Relaxed structures from a DFT study of interstitial P in Si2ON2 (Cmc21)

They can include metastable forms and reference structures, such as a clean host or a free molecule. Learned potentials proposed many of the starting structures, and made any amorphous part.

A periodic cell (N32O16PSi32, charge +3), relaxed in DD-RSH-CAM:
81
Lattice="8.8846 -5.5009 0 -8.8846 -5.5009 0 0 -5.5009 -9.712" pbc="T T T"
Si -2.839 -12.885 -9.711
Si 2.85 -12.884 -9.71
Si 1.565 -10.177 -9.711
O 0.005 -15.975 -9.491
O -4.423 -12.661 -9.464
O 4.434 -12.665 -9.463
O 0.004 -9.883 -9.48
P 0.014 -6.67 -9.189
N -2.4 -14.391 -8.918
N 2.407 -14.388 -8.916
N -6.93 -11.713 -8.948
N -1.963 -11.657 -8.927
N 1.976 -11.654 -8.929
N 6.932 -11.713 -8.946
N -2.447 -8.921 -8.931
N 2.455 -8.915 -8.93
O 0.006 -6.555 -7.513
Si -1.56 -11.793 -7.263
Si 1.57 -11.789 -7.265
Si -2.875 -9.089 -7.275
Si 2.884 -9.086 -7.274
Si -6.021 -9.008 -7.248
Si 6.031 -9.012 -7.25
Si -1.755 -6.287 -7.211
Si 1.763 -6.282 -7.208
O 0.005 -12.067 -7.051
O -4.457 -9.324 -7.113
O 4.466 -9.323 -7.112
N -2.452 -13.049 -6.499
N 2.464 -13.043 -6.501
N -6.904 -10.297 -6.498
N -1.981 -10.308 -6.501
N 1.988 -10.304 -6.501
N 6.912 -10.302 -6.498
N -2.471 -7.584 -6.482
N 2.483 -7.579 -6.483
Si -1.564 -10.157 -4.843
Si 1.574 -10.153 -4.843
Si -6.018 -7.404 -4.839
Si -2.883 -7.419 -4.803
Si 2.894 -7.416 -4.803
Si 6.03 -7.407 -4.837
Si -1.572 -4.663 -4.811
Si 1.581 -4.657 -4.81
O 0.004 -4.411 -4.664
O 0.005 -9.867 -4.64
O -4.447 -7.134 -4.631
O 4.459 -7.133 -4.633
N -1.958 -11.656 -4.086
N 1.972 -11.652 -4.086
N -6.418 -8.902 -4.079
N -2.473 -8.914 -4.077
N 2.482 -8.91 -4.077
N 6.426 -8.907 -4.081
N -1.968 -6.165 -4.078
N 1.981 -6.16 -4.08
Si -2.895 -9.038 -2.433
Si 2.903 -9.034 -2.432
Si -7.296 -6.306 -2.446
Si -1.56 -6.314 -2.414
Si 1.571 -6.311 -2.417
Si 7.306 -6.31 -2.444
Si -2.851 -3.57 -2.425
Si 2.859 -3.569 -2.424
O 0.005 -12.011 -2.177
O -4.455 -9.308 -2.179
O 4.462 -9.308 -2.178
O 0.006 -6.596 -2.201
N -2.013 -10.316 -1.659
N 2.019 -10.311 -1.659
N -6.431 -7.564 -1.654
N 6.441 -7.568 -1.653
N -1.968 -4.82 -1.656
N 1.974 -4.818 -1.654
N -2.459 -7.568 -1.649
N 2.47 -7.563 -1.648
Si -7.154 -4.652 -0.033
Si -1.557 -4.68 0
Si 7.159 -4.659 -0.032
Si -2.922 -2.006 -0.031
Si 2.934 -2.004 -0.033

A periodic cell (N32O16PSi32, charge +2, net moment 1 μB), relaxed in DD-RSH-CAM:
81
Lattice="8.8846 -5.5009 0 -8.8846 -5.5009 0 0 -5.5009 -9.712" pbc="T T T"
Si -2.886 -12.949 -9.68
Si -7.359 -10.256 -9.691
Si -1.61 -10.232 -9.685
Si 7.276 -10.175 -9.675
Si -2.753 -7.49 -9.69
Si 2.866 -7.43 -9.683
O -0.032 -15.467 -9.461
O -4.458 -12.679 -9.474
O 4.394 -12.659 -9.446
O -0.012 -10.016 -9.44
N 2.403 -14.481 -8.897
N -2.483 -14.43 -8.89
N -6.932 -11.713 -8.9
N -2.013 -11.694 -8.909
N 6.816 -11.667 -8.897
N 2.28 -11.601 -8.907
P 4.029 -11.051 -8.941
N -2.466 -8.953 -8.906
N 2.477 -8.951 -8.889
Si -1.549 -11.819 -7.265
O 0.064 -12.067 -7.227
Si 1.629 -11.812 -7.187
Si -6.029 -9.109 -7.223
Si -2.868 -9.097 -7.228
Si 2.848 -9.008 -7.187
Si 6.03 -9.031 -7.214
Si -1.627 -6.317 -7.224
Si 1.522 -6.316 -7.24
O -4.452 -9.368 -7.09
O -0.053 -6.576 -7.079
O 4.434 -9.173 -6.977
N -2.383 -13.07 -6.457
N 2.493 -13.087 -6.486
N -6.943 -10.331 -6.476
N -1.952 -10.336 -6.485
N 2.014 -10.324 -6.467
N 6.852 -10.334 -6.467
N -2.502 -7.589 -6.482
N 2.387 -7.558 -6.449
Si -1.575 -10.186 -4.813
Si 1.573 -10.187 -4.803
Si -6.016 -7.441 -4.803
Si -2.879 -7.443 -4.809
Si 2.859 -7.418 -4.807
Si 6.017 -7.423 -4.816
Si -1.607 -4.684 -4.808
Si 1.539 -4.683 -4.814
O 0.003 -9.928 -4.622
O -4.451 -7.18 -4.591
O 4.435 -7.15 -4.649
O -0.031 -4.42 -4.612
N 1.967 -11.688 -4.054
N -6.446 -8.931 -4.061
N -2.466 -8.934 -4.053
N 2.468 -8.931 -4.059
N -1.997 -6.182 -4.053
N -1.99 -11.672 -4.045
N 6.389 -8.926 -4.046
N 1.963 -6.172 -4.045
Si -2.883 -9.081 -2.398
Si 2.848 -9.121 -2.415
Si -7.335 -6.353 -2.398
Si -1.603 -6.337 -2.396
Si 1.531 -6.321 -2.412
Si 7.297 -6.314 -2.397
Si -2.889 -3.588 -2.397
Si 2.86 -3.576 -2.412
O -0.022 -12.104 -2.171
O -4.46 -9.352 -2.191
O -0.026 -6.589 -2.161
O 4.418 -9.317 -2.135
N 1.96 -10.361 -1.63
N -2.013 -10.341 -1.613
N -6.453 -7.609 -1.616
N -2.479 -7.594 -1.624
N 2.402 -7.615 -1.649
N 6.406 -7.587 -1.63
N -2 -4.838 -1.627
N 1.962 -4.836 -1.632
Si 2.756 -7.605 -0.034
Si 1.536 -4.608 -0.013

A periodic cell (N32O16PSi32, charge +1), relaxed in DD-RSH-CAM:
81
Lattice="8.8846 -5.5009 0 -8.8846 -5.5009 0 0 -5.5009 -9.712" pbc="T T T"
Si -2.826 -12.937 -9.706
Si 7.281 -10.216 -9.711
O 0.008 -15.545 -9.46
O -4.407 -12.705 -9.51
O 4.445 -12.712 -9.493
O -0.008 -9.913 -9.52
P 0.591 -13.333 -9.079
N 2.223 -14.317 -8.977
N 1.884 -11.75 -8.959
N -6.832 -11.686 -8.952
N 2.48 -8.965 -8.958
N -2.401 -14.422 -8.94
N -1.957 -11.671 -8.918
N 6.866 -11.682 -8.936
N -2.456 -8.926 -8.944
O -4.536 -9.272 -7.262
Si 2.9 -9.077 -7.286
Si 6.057 -9.063 -7.28
Si -6.11 -9.036 -7.27
Si -2.934 -9.043 -7.297
Si -1.586 -6.33 -7.279
Si 1.575 -6.335 -7.296
Si -1.633 -11.759 -7.229
Si 1.502 -11.816 -7.216
O 4.478 -9.318 -7.116
O -0.002 -6.618 -7.14
O -0.063 -11.753 -6.866
N -2.436 -13.08 -6.505
N 2.407 -13.07 -6.492
N -6.945 -10.322 -6.541
N -2.145 -10.306 -6.478
N 2.042 -10.335 -6.521
N 6.925 -10.33 -6.517
N -2.498 -7.57 -6.515
N 2.475 -7.579 -6.538
Si -1.6 -10.159 -4.856
Si 1.559 -10.169 -4.88
Si 2.882 -7.431 -4.878
Si -1.575 -4.68 -4.853
Si 1.567 -4.674 -4.864
Si -6.031 -7.423 -4.843
Si -2.88 -7.421 -4.846
Si 6.033 -7.428 -4.847
O -0.016 -9.873 -4.703
O -4.459 -7.165 -4.656
O 4.454 -7.175 -4.664
O -0.001 -4.422 -4.636
N -1.973 -11.663 -4.085
N 1.957 -11.667 -4.101
N -6.422 -8.925 -4.094
N -2.463 -8.905 -4.073
N 2.461 -8.923 -4.115
N 6.435 -8.92 -4.086
N -1.999 -6.164 -4.088
N 2.001 -6.164 -4.128
Si 2.889 -9.076 -2.474
Si 1.585 -6.313 -2.481
Si -2.853 -9.06 -2.419
Si -7.311 -6.338 -2.449
Si -1.568 -6.319 -2.437
Si 7.311 -6.32 -2.432
Si -2.856 -3.577 -2.433
Si 2.884 -3.577 -2.439
O 0.016 -6.561 -2.291
O 0.003 -12.083 -2.201
O 4.451 -9.357 -2.225
O -4.429 -9.329 -2.21
N -1.975 -10.331 -1.657
N 1.993 -10.333 -1.692
N -6.417 -7.587 -1.671
N -2.43 -7.576 -1.651
N 6.424 -7.581 -1.665
N 2.535 -7.55 -1.743
N -1.981 -4.834 -1.657
N 2.001 -4.843 -1.668
Si 2.917 -7.396 -0.107
Si -7.311 -4.785 -0.064
Si -1.586 -4.682 0
Si 1.548 -4.663 -0.034
Si 2.91 -1.968 -0.017
Si -2.845 -1.947 -0.007

A periodic cell (N32O16PSi32, net moment 1 μB), relaxed in DD-RSH-CAM:
81
Lattice="8.8846 -5.5009 0 -8.8846 -5.5009 0 0 -5.5009 -9.712" pbc="T T T"
O -4.508 -12.575 -9.617
O 4.508 -12.575 -9.619
O -0.001 -9.977 -9.496
P 0.001 -14.725 -9.421
N -6.884 -11.705 -8.961
N -1.994 -11.741 -8.958
N 1.996 -11.74 -8.959
N 6.885 -11.708 -8.96
N -6.094 -8.973 -8.966
N -2.473 -8.976 -8.958
N 2.472 -8.974 -8.957
N 6.092 -8.976 -8.967
O -0.003 -14.318 -7.965
Si -1.572 -11.854 -7.291
Si 1.572 -11.851 -7.293
Si -5.946 -9.079 -7.262
Si -2.837 -9.09 -7.278
Si 2.836 -9.089 -7.276
Si 5.945 -9.08 -7.263
Si -1.583 -6.316 -7.3
Si 1.582 -6.314 -7.301
O 0 -6.535 -7.119
O 0 -11.978 -7.033
O -4.39 -9.328 -6.957
O 4.388 -9.326 -6.957
N -2.47 -13.097 -6.532
N 2.471 -13.095 -6.533
N -6.828 -10.36 -6.53
N -1.979 -10.357 -6.53
N 1.978 -10.356 -6.529
N 6.825 -10.362 -6.53
N -2.42 -7.598 -6.53
N 2.419 -7.596 -6.531
Si -1.571 -10.209 -4.877
Si 1.571 -10.206 -4.876
Si -6.028 -7.456 -4.873
Si -2.871 -7.452 -4.882
Si 2.871 -7.452 -4.883
Si 6.028 -7.457 -4.872
Si -1.583 -4.717 -4.892
Si 1.581 -4.715 -4.891
O 0 -9.921 -4.657
O -4.449 -7.202 -4.67
O 4.449 -7.202 -4.671
O -0.001 -4.492 -4.723
N -1.971 -11.702 -4.109
N 1.972 -11.7 -4.11
N -2.471 -8.95 -4.12
N -6.471 -8.94 -4.11
N 2.471 -8.948 -4.117
N 6.469 -8.943 -4.111
N -1.996 -6.199 -4.101
N 1.996 -6.198 -4.103
Si -2.94 -9.08 -2.484
Si 2.938 -9.079 -2.481
Si -2.794 -3.601 -2.454
Si 2.792 -3.6 -2.453
Si -1.577 -6.373 -2.447
Si 1.575 -6.37 -2.448
Si -7.297 -6.325 -2.448
Si 7.295 -6.327 -2.447
O -4.512 -9.297 -2.273
O 4.511 -9.298 -2.271
O -0.001 -6.653 -2.262
O -0.001 -11.917 -2.216
N -2.175 -10.395 -1.7
N 2.172 -10.394 -1.699
N -6.527 -7.638 -1.667
N -2.482 -7.622 -1.676
N 2.48 -7.619 -1.677
N 6.526 -7.64 -1.667
N -1.963 -4.881 -1.67
N 1.96 -4.879 -1.668
Si -2.952 -7.441 -0.027
Si 2.952 -7.441 -0.029
Si -6.987 -4.694 -0.037
Si -1.576 -4.742 -0.004
Si 1.575 -4.74 -0.002
Si 6.984 -4.698 -0.038
Si -2.829 -1.984 -0.028
Si 2.829 -1.984 -0.029

A periodic cell (N32O16PSi32, charge -1), relaxed in DD-RSH-CAM:
81
Lattice="8.8846 -5.5009 0 -8.8846 -5.5009 0 0 -5.5009 -9.712" pbc="T T T"
Si -1.581 -10.233 -9.705
O -4.49 -12.59 -9.587
O 4.482 -12.58 -9.594
P 0.02 -14.457 -9.507
O 0.001 -9.963 -9.505
N 1.968 -11.755 -8.962
N -6.905 -11.726 -8.968
N 6.897 -11.707 -8.958
N -6.092 -9.013 -8.987
N -2.484 -8.966 -8.951
N 2.486 -8.987 -8.96
N 6.115 -8.99 -8.969
N -1.987 -11.732 -8.947
O 0.084 -13.956 -8.045
Si -1.563 -11.862 -7.281
Si 1.516 -11.908 -7.302
Si -5.977 -9.093 -7.288
Si -2.866 -9.09 -7.273
Si 2.85 -9.118 -7.28
Si 5.962 -9.083 -7.276
Si -1.579 -6.325 -7.305
Si 1.576 -6.34 -7.312
O -0.003 -6.568 -7.098
O -4.418 -9.319 -6.955
O 4.407 -9.337 -6.955
O -0.021 -11.826 -6.877
N -2.47 -13.103 -6.525
N 2.449 -13.119 -6.53
N -6.847 -10.378 -6.541
N -2.03 -10.363 -6.522
N 2.007 -10.394 -6.542
N 6.856 -10.356 -6.536
N -2.434 -7.596 -6.528
N 2.424 -7.619 -6.537
Si -1.577 -10.21 -4.882
Si 1.57 -10.231 -4.898
Si -6.031 -7.473 -4.88
Si -2.872 -7.458 -4.875
Si 2.865 -7.476 -4.885
Si 6.025 -7.46 -4.868
Si -1.578 -4.716 -4.89
Si 1.585 -4.731 -4.896
O -0.001 -9.929 -4.669
O -4.452 -7.212 -4.672
O 4.443 -7.219 -4.669
O 0.004 -4.494 -4.708
N -1.986 -11.698 -4.102
N 1.97 -11.719 -4.115
N -6.454 -8.963 -4.111
N 2.464 -8.971 -4.124
N -2.46 -8.948 -4.107
N 6.47 -8.944 -4.103
N -2.006 -6.194 -4.101
N 1.997 -6.214 -4.11
Si -2.907 -9.09 -2.46
Si 2.914 -9.105 -2.476
Si 1.581 -6.378 -2.45
Si 2.821 -3.617 -2.452
Si -1.583 -6.364 -2.443
Si -7.296 -6.349 -2.45
Si 7.298 -6.333 -2.44
Si -2.814 -3.602 -2.446
O -4.485 -9.342 -2.273
O 4.493 -9.337 -2.283
O -0.002 -6.62 -2.294
O 0.001 -12.016 -2.238
N -2.099 -10.384 -1.687
N 2.124 -10.408 -1.704
N -6.488 -7.648 -1.672
N -2.504 -7.602 -1.683
N 2.501 -7.62 -1.696
N 6.486 -7.631 -1.666
N -1.967 -4.872 -1.661
N 1.971 -4.887 -1.669
Si -2.929 -7.456 -0.015
Si 2.926 -7.471 -0.027
Si 1.579 -4.75 -0.001
Si -7.117 -4.689 -0.034
Si 7.137 -4.669 -0.012
Si -2.849 -1.962 -0.018
Si 2.844 -1.981 -0.023

A periodic cell (N32O16PSi32, charge -2, net moment 1 μB), relaxed in DD-RSH-CAM:
81
Lattice="8.8846 -5.5009 0 -8.8846 -5.5009 0 0 -5.5009 -9.712" pbc="T T T"
Si -1.383 -15.574 -9.667
Si 1.415 -15.573 -9.667
Si -2.866 -12.983 -9.709
Si 2.898 -12.984 -9.71
Si -1.574 -10.22 -9.7
Si 1.606 -10.218 -9.7
Si -2.827 -7.423 -9.709
Si 2.86 -7.423 -9.709
O -4.443 -12.688 -9.544
O 4.475 -12.689 -9.542
O 0.016 -9.992 -9.51
N -6.892 -11.681 -8.966
N 6.924 -11.68 -8.966
N -2.021 -11.692 -8.928
N 2.054 -11.692 -8.93
N -6.293 -8.974 -8.919
N 6.324 -8.974 -8.919
N -2.435 -8.942 -8.939
N 2.467 -8.941 -8.939
O 0.017 -15.804 -8.681
Si -1.568 -11.854 -7.287
Si 1.599 -11.854 -7.289
Si -5.969 -9.105 -7.274
Si -2.829 -9.079 -7.275
Si 2.86 -9.079 -7.274
Si 5.999 -9.106 -7.275
Si -1.516 -6.322 -7.326
Si 1.546 -6.321 -7.327
O 0.016 -12.105 -7.103
O -4.395 -9.348 -6.999
O 4.426 -9.348 -6.998
O 0.015 -6.725 -6.953
N -2.436 -13.112 -6.508
N 2.467 -13.111 -6.508
N -6.863 -10.36 -6.516
N -1.95 -10.354 -6.515
N 1.981 -10.356 -6.515
N 6.893 -10.361 -6.516
N -2.438 -7.586 -6.527
N 2.468 -7.585 -6.528
Si -6.026 -7.466 -4.851
Si -2.862 -7.464 -4.873
Si 2.893 -7.464 -4.875
Si 6.057 -7.465 -4.851
Si -1.568 -4.725 -4.873
Si 1.599 -4.725 -4.872
Si -1.561 -10.213 -4.85
Si 1.593 -10.211 -4.849
O -4.445 -7.23 -4.667
O 4.476 -7.231 -4.668
O 0.016 -4.495 -4.694
O 0.016 -9.953 -4.647
N -1.961 -11.705 -4.086
N 1.992 -11.704 -4.087
N -2.444 -8.952 -4.094
N 2.477 -8.951 -4.093
N -6.451 -8.949 -4.084
N 6.482 -8.948 -4.084
N -2.029 -6.187 -4.095
N 2.062 -6.188 -4.095
Si -2.861 -9.118 -2.421
Si 2.892 -9.118 -2.419
O 0.015 -6.458 -2.437
Si -7.277 -6.322 -2.404
Si -1.587 -6.341 -2.447
Si 1.618 -6.34 -2.448
Si 7.308 -6.322 -2.402
Si -2.826 -3.593 -2.426
Si 2.857 -3.593 -2.426
O -4.452 -9.344 -2.274
O 4.483 -9.344 -2.273
O 0.016 -12.053 -2.222
N -6.445 -7.626 -1.656
N -2.511 -7.582 -1.693
N 2.542 -7.58 -1.693
N 6.477 -7.627 -1.655
N -2.071 -10.403 -1.64
N 2.101 -10.403 -1.64
N -1.977 -4.862 -1.647
N 2.007 -4.862 -1.647
P 0.016 -8.493 -0.629

A periodic cell (N32O16PSi32, charge -3), relaxed in DD-RSH-CAM:
81
Lattice="8.8846 -5.5009 0 -8.8846 -5.5009 0 0 -5.5009 -9.712" pbc="T T T"
Si -2.932 -12.965 -9.694
Si 2.934 -12.965 -9.695
Si -1.587 -10.215 -9.682
Si 1.59 -10.215 -9.682
Si -2.803 -7.415 -9.7
Si 2.806 -7.415 -9.7
Si -7.497 -10.102 -9.611
Si 7.5 -10.102 -9.611
O -4.498 -12.613 -9.538
O 4.501 -12.615 -9.54
O 0.002 -9.993 -9.488
N -2.609 -14.457 -8.967
N 2.611 -14.456 -8.966
N -7.006 -11.709 -8.972
N 7.006 -11.707 -8.971
N -2.014 -11.706 -8.926
N 2.018 -11.706 -8.926
N -2.442 -8.937 -8.939
N 2.446 -8.937 -8.94
P 0.003 -15.266 -7.829
Si -1.587 -11.83 -7.266
Si 1.589 -11.83 -7.267
Si -5.991 -9.097 -7.276
Si 5.993 -9.097 -7.276
Si -2.827 -9.019 -7.264
Si 2.829 -9.018 -7.264
Si -1.409 -6.211 -7.301
Si 1.409 -6.209 -7.302
O 0.001 -11.977 -7.067
O -4.399 -9.261 -7.062
O 4.401 -9.26 -7.061
O 0 -6.944 -6.847
N -2.442 -13.099 -6.497
N 2.444 -13.099 -6.497
N -2.003 -10.334 -6.501
N 2.005 -10.335 -6.502
N -2.434 -7.542 -6.522
N 2.436 -7.541 -6.523
N -6.639 -10.426 -6.39
N 6.642 -10.426 -6.39
Si -2.86 -7.44 -4.879
Si 2.862 -7.44 -4.88
Si -1.584 -10.188 -4.843
Si 1.587 -10.187 -4.843
Si -6.035 -7.452 -4.839
Si 6.037 -7.451 -4.839
Si -1.605 -4.728 -4.84
Si 1.608 -4.728 -4.84
O 0.002 -9.944 -4.66
O 0.001 -4.537 -4.685
O -4.451 -7.219 -4.646
O 4.454 -7.219 -4.647
N -1.994 -11.677 -4.075
N 1.998 -11.677 -4.075
N -6.489 -8.922 -4.055
N -2.458 -8.93 -4.07
N 2.461 -8.93 -4.071
N 6.492 -8.922 -4.055
N -2.008 -6.2 -4.037
N 2.011 -6.2 -4.037
Si -2.89 -9.108 -2.397
Si 2.892 -9.107 -2.397
Si -1.585 -6.36 -2.395
Si 1.587 -6.36 -2.395
Si -7.29 -6.278 -2.39
Si 7.293 -6.278 -2.39
Si -2.813 -3.57 -2.408
Si 2.816 -3.57 -2.408
O 0.002 -12.022 -2.27
O -4.491 -9.288 -2.263
O 4.494 -9.287 -2.263
O 0.001 -6.602 -2.207
N -2.148 -10.39 -1.604
N 2.151 -10.39 -1.605
N -6.494 -7.61 -1.643
N -2.485 -7.598 -1.638
N 2.486 -7.598 -1.638
N 6.498 -7.61 -1.643
N -1.976 -4.858 -1.633
N 1.978 -4.858 -1.634
O 0.001 -9.702 -0.745

A periodic cell (N32O16PSi32, charge +3), relaxed in r2SCAN:
81
Lattice="8.8846 -5.5009 0 -8.8846 -5.5009 0 0 -5.5009 -9.712" pbc="T T T"
O 0.005 -15.948 -9.474
O -4.403 -12.576 -9.42
O 4.413 -12.581 -9.419
O 0.004 -9.81 -9.431
P 0.013 -6.72 -9.209
N -6.912 -11.723 -8.959
N 6.914 -11.721 -8.958
N -2.423 -14.393 -8.929
N 2.431 -14.393 -8.928
N -1.913 -11.661 -8.941
N 1.924 -11.66 -8.943
N -2.493 -8.927 -8.949
N 2.503 -8.925 -8.95
O 0.005 -6.619 -7.49
Si -1.554 -11.804 -7.264
Si 1.564 -11.802 -7.266
Si -2.882 -9.098 -7.277
Si 2.891 -9.097 -7.277
Si -6.023 -9.022 -7.251
Si 6.033 -9.024 -7.252
Si -1.75 -6.29 -7.219
Si 1.757 -6.289 -7.216
O -4.462 -9.399 -7.071
O 4.471 -9.398 -7.07
O 0.005 -12.149 -7.011
N -2.495 -13.037 -6.514
N 2.506 -13.034 -6.515
N -6.952 -10.289 -6.51
N -1.936 -10.296 -6.519
N 1.944 -10.294 -6.52
N 6.961 -10.29 -6.51
N -2.508 -7.579 -6.493
N 2.518 -7.577 -6.494
Si -1.56 -10.143 -4.848
Si 1.57 -10.142 -4.848
Si -6.009 -7.392 -4.843
Si -2.885 -7.407 -4.804
Si 2.896 -7.406 -4.805
Si 6.02 -7.393 -4.842
Si -1.565 -4.645 -4.812
Si 1.575 -4.643 -4.812
O 0.005 -9.792 -4.598
O -4.444 -7.055 -4.586
O 4.455 -7.054 -4.587
O 0.005 -4.319 -4.611
N -1.923 -11.661 -4.105
N 1.935 -11.66 -4.105
N -6.372 -8.909 -4.096
N -2.515 -8.923 -4.091
N 2.525 -8.922 -4.092
N 6.381 -8.912 -4.096
N -1.922 -6.171 -4.096
N 1.933 -6.169 -4.098
Si -7.294 -6.314 -2.453
Si 7.304 -6.316 -2.452
Si -2.903 -9.049 -2.435
Si 2.912 -9.047 -2.435
Si -1.553 -6.322 -2.418
Si 1.563 -6.322 -2.42
Si -2.853 -3.58 -2.429
Si 2.862 -3.58 -2.428
O 0.005 -12.084 -2.163
O 0.005 -6.678 -2.157
O -4.457 -9.386 -2.136
O 4.466 -9.386 -2.136
N -1.972 -10.304 -1.68
N 1.981 -10.303 -1.681
N -6.39 -7.557 -1.667
N -2.5 -7.555 -1.667
N 2.51 -7.554 -1.667
N 6.399 -7.558 -1.666
N -1.918 -4.806 -1.671
N 1.926 -4.807 -1.671
Si -2.827 -7.372 0
Si 2.837 -7.373 0
Si -7.164 -4.653 -0.04
Si -1.552 -4.666 -0.001
Si 1.56 -4.665 0
Si 7.17 -4.657 -0.038
Si -2.958 -1.993 -0.034
Si 2.969 -1.992 -0.036

A periodic cell (N32O16PSi32, charge +2, atomic moments summing to 0.6 μB), relaxed in r2SCAN:
81
Lattice="8.8846 -5.5009 0 -8.8846 -5.5009 0 0 -5.5009 -9.712" pbc="T T T"
Si -2.844 -12.977 -9.69
Si 2.935 -12.993 -9.693
Si -7.31 -10.162 -9.689
Si -1.675 -10.245 -9.698
Si 7.34 -10.183 -9.686
Si -2.825 -7.417 -9.68
O 0.02 -15.344 -9.428
O -4.438 -12.724 -9.383
O 4.489 -12.647 -9.412
O 0.035 -9.928 -9.422
P 0.379 -8.221 -8.961
N -2.461 -14.454 -8.926
N 2.537 -14.473 -8.919
N -6.96 -11.705 -8.902
N -1.964 -11.711 -8.917
N 2.022 -11.739 -8.905
N 6.98 -11.687 -8.908
N -2.38 -8.918 -8.907
N 2.157 -8.846 -8.915
Si 5.975 -9.078 -7.275
Si -1.573 -11.864 -7.235
Si 1.584 -11.873 -7.227
O 4.364 -9.393 -7.231
Si -5.946 -9.072 -7.245
Si -2.802 -9.081 -7.228
Si 2.796 -9.072 -7.203
Si -1.592 -6.282 -7.216
Si 1.597 -6.26 -7.184
O 0.009 -12.215 -7.069
O -4.375 -9.405 -7.049
O 0.007 -6.463 -6.922
N -2.538 -13.08 -6.5
N 2.549 -13.071 -6.49
N -6.852 -10.294 -6.465
N -1.882 -10.333 -6.497
N 1.894 -10.329 -6.499
N 6.841 -10.311 -6.468
N -2.442 -7.577 -6.481
N 2.463 -7.567 -6.479
Si -1.554 -10.184 -4.811
Si 1.568 -10.182 -4.804
Si -5.974 -7.421 -4.814
Si -2.838 -7.426 -4.81
Si 2.874 -7.423 -4.805
Si 6.011 -7.426 -4.817
Si -1.574 -4.661 -4.819
Si 1.581 -4.654 -4.812
O -4.408 -7.09 -4.568
O 4.439 -7.091 -4.577
O 0.006 -4.317 -4.624
O 0.01 -9.849 -4.532
N -1.933 -11.696 -4.073
N 1.963 -11.691 -4.077
N -6.363 -8.931 -4.059
N -2.489 -8.946 -4.069
N 2.522 -8.948 -4.073
N 6.386 -8.932 -4.059
N -1.901 -6.186 -4.066
N 1.928 -6.188 -4.076
Si -2.844 -9.099 -2.399
Si 2.9 -9.112 -2.402
Si 1.59 -6.379 -2.417
Si -7.306 -6.337 -2.416
Si -1.55 -6.349 -2.402
Si 7.331 -6.34 -2.405
Si -2.86 -3.576 -2.397
Si 2.917 -3.581 -2.412
O 0.018 -12.182 -2.152
O -4.417 -9.415 -2.111
O 4.465 -9.429 -2.122
O 0.023 -6.641 -2.092
N 1.999 -4.854 -1.667
N -1.916 -10.334 -1.642
N 1.97 -10.348 -1.635
N -6.366 -7.575 -1.646
N -2.486 -7.58 -1.645
N 2.526 -7.599 -1.645
N 6.417 -7.58 -1.632
N -1.928 -4.831 -1.647
Si 1.668 -4.852 -0.038
Si 2.901 -1.861 -0.011

A periodic cell (N32O16PSi32, charge +2, atomic moments summing to 0.6 μB), relaxed in r2SCAN:
81
Lattice="8.8846 -5.5009 0 -8.8846 -5.5009 0 0 -5.5009 -9.712" pbc="T T T"
Si -2.825 -12.918 -9.68
Si -1.545 -10.183 -9.686
Si 1.575 -10.162 -9.689
Si 7.21 -10.245 -9.698
Si -2.844 -7.476 -9.69
Si 2.935 -7.492 -9.693
O 0.035 -15.429 -9.422
O 4.447 -12.724 -9.383
O -4.396 -12.647 -9.412
O 0.02 -9.843 -9.428
P 0.379 -13.722 -8.961
N -2.38 -14.419 -8.907
N 2.157 -14.347 -8.915
N -6.863 -11.739 -8.905
N -1.905 -11.687 -8.908
N 1.925 -11.705 -8.902
N 6.921 -11.711 -8.917
N -2.461 -8.953 -8.926
N 2.537 -8.972 -8.919
Si -2.91 -9.078 -7.275
Si -1.592 -11.783 -7.216
Si 1.597 -11.761 -7.184
O -4.52 -9.393 -7.231
Si -6.089 -9.072 -7.203
Si 2.939 -9.072 -7.245
Si 6.083 -9.08 -7.228
Si -1.573 -6.363 -7.235
Si 1.584 -6.372 -7.227
O 0.009 -6.714 -7.069
O 4.51 -9.405 -7.049
O 0.007 -11.964 -6.922
N -2.442 -13.078 -6.481
N 2.463 -13.068 -6.479
N -6.991 -10.329 -6.499
N -2.044 -10.311 -6.468
N 2.032 -10.294 -6.465
N 7.003 -10.333 -6.497
N -2.537 -7.579 -6.5
N 2.549 -7.57 -6.49
Si -1.574 -10.162 -4.819
Si 1.581 -10.155 -4.812
Si -6.011 -7.424 -4.805
Si -2.874 -7.426 -4.817
Si 2.911 -7.422 -4.815
Si 6.047 -7.426 -4.81
Si -1.554 -4.683 -4.811
Si 1.568 -4.681 -4.804
O 0.006 -9.818 -4.624
O -4.445 -7.091 -4.577
O 4.477 -7.09 -4.568
O 0.01 -4.348 -4.532
N -1.901 -11.687 -4.066
N 1.928 -11.689 -4.076
N -6.363 -8.948 -4.073
N -2.499 -8.932 -4.059
N 2.522 -8.931 -4.059
N 6.395 -8.946 -4.069
N -1.933 -6.195 -4.073
N 1.963 -6.19 -4.077
Si -2.86 -9.077 -2.397
Si 2.917 -9.082 -2.412
Si -7.294 -6.379 -2.417
Si -1.554 -6.34 -2.405
Si 1.578 -6.337 -2.416
Si 7.335 -6.349 -2.402
Si -2.844 -3.598 -2.399
Si 2.9 -3.611 -2.402
O 0.018 -6.681 -2.152
O 0.023 -12.141 -2.092
O -4.42 -9.429 -2.122
O 4.468 -9.415 -2.111
N 1.999 -10.355 -1.667
N -1.928 -10.332 -1.647
N -6.359 -7.599 -1.645
N -2.468 -7.58 -1.632
N 2.519 -7.575 -1.646
N 6.399 -7.58 -1.645
N -1.916 -4.833 -1.642
N 1.97 -4.847 -1.635
Si 2.901 -7.362 -0.011
Si -7.217 -4.852 -0.038
